Relaxed structures: Cd2GeSiAs4

In Cd2GeSiAs4, every As atom was replaced by P, Sb or Bi. Each began in the structure of Cd2GeSiAs4, and the atoms and the lattice relaxed within its symmetry.

Cd2GeSiAs4 (I-4), relaxed in r2SCAN (our DFT code):
{"group": "I-4", "cell": {"a": 5.95, "c": 11.118}, "sites": [["As", "8g", 0.2155, 0.2558, 0.3721], ["Cd", "2a", 0, 0, 0], ["Cd", "2d", 0, 0.5, 0.75], ["Ge", "2b", 0, 0, 0.5], ["Si", "2c", 0, 0.5, 0.25]]}

Cd2GeSiAs4 (I-4), relaxed in SOGGA (VASP):
{"group": "I-4", "cell": {"a": 5.898, "c": 11.095}, "sites": [["As", "8g", 0.2186, 0.2556, 0.3722], ["Cd", "2a", 0, 0, 0], ["Cd", "2d", 0, 0.5, 0.75], ["Ge", "2b", 0, 0, 0.5], ["Si", "2c", 0, 0.5, 0.25]]}

Cd2GeSiAs4 (I-4), relaxed in WC (SIESTA):
{"group": "I-4", "cell": {"a": 5.919, "c": 11.197}, "sites": [["As", "8g", 0.2211, 0.2565, 0.3718], ["Cd", "2a", 0, 0, 0], ["Cd", "2d", 0, 0.5, 0.75], ["Ge", "2b", 0, 0, 0.5], ["Si", "2c", 0, 0.5, 0.25]]}

Cd2GeSiP4 (I-4), relaxed in SOGGA (VASP):
{"group": "I-4", "cell": {"a": 5.666, "c": 10.619}, "sites": [["Cd", "2a", 0, 0, 0], ["Cd", "2d", 0, 0.5, 0.75], ["Ge", "2b", 0, 0, 0.5], ["P", "8g", 0.2133, 0.2558, 0.372], ["Si", "2c", 0, 0.5, 0.25]]}

Cd2GeSiP4 (I-4), relaxed in WC (SIESTA):
{"group": "I-4", "cell": {"a": 5.681, "c": 10.743}, "sites": [["Cd", "2a", 0, 0, 0], ["Cd", "2d", 0, 0.5, 0.75], ["Ge", "2b", 0, 0, 0.5], ["P", "8g", 0.2165, 0.2567, 0.3717], ["Si", "2c", 0, 0.5, 0.25]]}

Cd2GeSiSb4 (I-4), relaxed in PBEsol (our DFT code):
{"group": "I-4", "cell": {"a": 6.322, "c": 12.157}, "sites": [["Cd", "2a", 0, 0, 0], ["Cd", "2d", 0, 0.5, 0.75], ["Ge", "2b", 0, 0, 0.5], ["Sb", "8g", 0.2276, 0.2548, 0.3728], ["Si", "2c", 0, 0.5, 0.25]]}

Cd2GeSiSb4 (I-4), relaxed in SOGGA (VASP):
{"group": "I-4", "cell": {"a": 6.303, "c": 12.111}, "sites": [["Cd", "2a", 0, 0, 0], ["Cd", "2d", 0, 0.5, 0.75], ["Ge", "2b", 0, 0, 0.5], ["Sb", "8g", 0.2279, 0.2545, 0.373], ["Si", "2c", 0, 0.5, 0.25]]}

Cd2GeSiSb4 (I-4), relaxed in HSE06 (our DFT code):
{"group": "I-4", "cell": {"a": 6.368, "c": 12.182}, "sites": [["Cd", "2a", 0, 0, 0], ["Cd", "2d", 0, 0.5, 0.75], ["Ge", "2b", 0, 0, 0.5], ["Sb", "8g", 0.2239, 0.2547, 0.3728], ["Si", "2c", 0, 0.5, 0.25]]}

Cd2GeSiSb4 (I-4), relaxed in WC (SIESTA):
{"group": "I-4", "cell": {"a": 6.33, "c": 12.174}, "sites": [["Cd", "2a", 0, 0, 0], ["Cd", "2d", 0, 0.5, 0.75], ["Ge", "2b", 0, 0, 0.5], ["Sb", "8g", 0.2297, 0.255, 0.3727], ["Si", "2c", 0, 0.5, 0.25]]}

Cd2GeSiBi4 (I-4), relaxed in PBEsol (our DFT code):
{"group": "I-4", "cell": {"a": 6.553, "c": 12.524}, "sites": [["Bi", "8g", 0.2302, 0.2546, 0.373], ["Cd", "2a", 0, 0, 0], ["Cd", "2d", 0, 0.5, 0.75], ["Ge", "2b", 0, 0, 0.5], ["Si", "2c", 0, 0.5, 0.25]]}

Cd2GeSiBi4 (I-4), relaxed in SOGGA (VASP):
{"group": "I-4", "cell": {"a": 6.532, "c": 12.445}, "sites": [["Bi", "8g", 0.2297, 0.2546, 0.373], ["Cd", "2a", 0, 0, 0], ["Cd", "2d", 0, 0.5, 0.75], ["Ge", "2b", 0, 0, 0.5], ["Si", "2c", 0, 0.5, 0.25]]}

Cd2GeSiBi4 (I-4), relaxed in HSE06 (our DFT code):
{"group": "I-4", "cell": {"a": 6.592, "c": 12.563}, "sites": [["Bi", "8g", 0.2268, 0.2546, 0.3729], ["Cd", "2a", 0, 0, 0], ["Cd", "2d", 0, 0.5, 0.75], ["Ge", "2b", 0, 0, 0.5], ["Si", "2c", 0, 0.5, 0.25]]}

Cd2GeSiBi4 (I-4), relaxed in WC (SIESTA):
{"group": "I-4", "cell": {"a": 6.551, "c": 12.553}, "sites": [["Bi", "8g", 0.2325, 0.2547, 0.3729], ["Cd", "2a", 0, 0, 0], ["Cd", "2d", 0, 0.5, 0.75], ["Ge", "2b", 0, 0, 0.5], ["Si", "2c", 0, 0.5, 0.25]]}

Cd2GeSiP4 (I-4), held on the lattice of Cd2GeSiAs4, relaxed in r2SCAN (our DFT code):
{"group": "I-4", "cell": {"a": 5.95, "c": 11.118}, "sites": [["Cd", "2a", 0, 0, 0], ["Cd", "2d", 0, 0.5, 0.75], ["Ge", "2b", 0, 0, 0.5], ["P", "8g", 0.2076, 0.257, 0.3716], ["Si", "2c", 0, 0.5, 0.25]]}

Cd2GeSiP4 (I-4), held on the lattice of Cd2GeSiAs4, relaxed in PBEsol (our DFT code):
{"group": "I-4", "cell": {"a": 5.909, "c": 11.136}, "sites": [["Cd", "2a", 0, 0, 0], ["Cd", "2d", 0, 0.5, 0.75], ["Ge", "2b", 0, 0, 0.5], ["P", "8g", 0.2114, 0.2571, 0.3716], ["Si", "2c", 0, 0.5, 0.25]]}

Cd2GeSiP4 (I-4), held on the lattice of Cd2GeSiAs4, relaxed in SOGGA (VASP):
{"group": "I-4", "cell": {"a": 5.898, "c": 11.093}, "sites": [["Cd", "2a", 0, 0, 0], ["Cd", "2d", 0, 0.5, 0.75], ["Ge", "2b", 0, 0, 0.5], ["P", "8g", 0.2107, 0.2568, 0.3717], ["Si", "2c", 0, 0.5, 0.25]]}

Cd2GeSiP4 (I-4), held on the lattice of Cd2GeSiAs4, relaxed in HSE06 (our DFT code):
{"group": "I-4", "cell": {"a": 5.952, "c": 11.136}, "sites": [["Cd", "2a", 0, 0, 0], ["Cd", "2d", 0, 0.5, 0.75], ["Ge", "2b", 0, 0, 0.5], ["P", "8g", 0.2068, 0.2568, 0.3717], ["Si", "2c", 0, 0.5, 0.25]]}

Cd2GeSiP4 (I-4), held on the lattice of Cd2GeSiAs4, relaxed in WC (SIESTA):
{"group": "I-4", "cell": {"a": 5.92, "c": 11.195}, "sites": [["Cd", "2a", 0, 0, 0], ["Cd", "2d", 0, 0.5, 0.75], ["Ge", "2b", 0, 0, 0.5], ["P", "8g", 0.2146, 0.2578, 0.3712], ["Si", "2c", 0, 0.5, 0.25]]}
